Crystal record: GdPd2In3 (P6/mmm)

This crystal was built from GdPd2Al3 (P6/mmm) by replacing Al by In.

How was it computed?
Our DFT code relaxed the cell in PBEsol, with our DFT code's soft PAW datasets, plane waves to 420 eV, Gaussian smearing of 0.1 eV. A copy was also relaxed with the hybrid HSE06 (our DFT code).

Computing times, on virtual CPUs of a shared Intel Xeon server
Method | k-points | One run
PBEsol (our DFT code) | 8×8×9 | 2.3 min on 1 CPU
MGGAC (VASP) | 8×8×9 | not given
r2SCAN (VASP) | 8×8×9 | not given
mBEEF (VASP) | 8×8×9 | not given
HSE06 (our DFT code) | 7×7×7 | 2.1 min on 12 CPUs
One run is the wall time to compute the 6-atom cell from scratch, at fixed geometry with those k-points, plus any analysis of its bands, orbitals and charges, which differs between methods.

A machine-learned potential finds that this structure, once disturbed, distorts and gains at least 43 meV per atom. PBEsol: Without U the 4f levels lie too near the Fermi level. HSE06: An open 4f shell can settle in one of several states, which need not be the lowest. HSE06 tends to make a metal's bands too wide and its moments too large, so a GGA is often nearer to measurement. The density of states is a broadened average over interpolated bands, and can be 20% or more from the value at the Fermi level itself. Bulk GdPd2In3 was computed with parallel spins. At its relaxed geometry under PBEsol, the lower of two antiparallel starts ends within 15 meV per magnetic atom, so the true order is left open.

What does the calculation predict?
Formation energy (eV/atom): PBEsol gives −0.557, HSE06 gives −0.693
Spin moment per atom (μB): PBEsol gives 1.19, HSE06 gives 1.20
Volume per atom (Å³): PBEsol gives 20.91, HSE06 gives 21.43
Density of states at E_F (states/eV per atom): PBEsol gives 0.61, HSE06 gives 0.36

It has no band gap in PBEsol. It has none in HSE06 either.

What is known of its stability?
At 0 K, PBEsol finds it unstable, with imaginary vibration at the zone centre (down to 40i cm⁻¹).

Where are the atoms?
data_GdPd2In3
_symmetry_space_group_name_H-M 'P6/mmm'
_symmetry_Int_Tables_number 191
_cell_length_a 5.734
_cell_length_b 5.734
_cell_length_c 4.407
_cell_angle_alpha 90
_cell_angle_beta 90
_cell_angle_gamma 120
loop_
_atom_site_label
_atom_site_fract_x
_atom_site_fract_y
_atom_site_fract_z
In1 0 0.5 0.5
Pd1 0.3333 0.6667 0
Gd1 0 0 0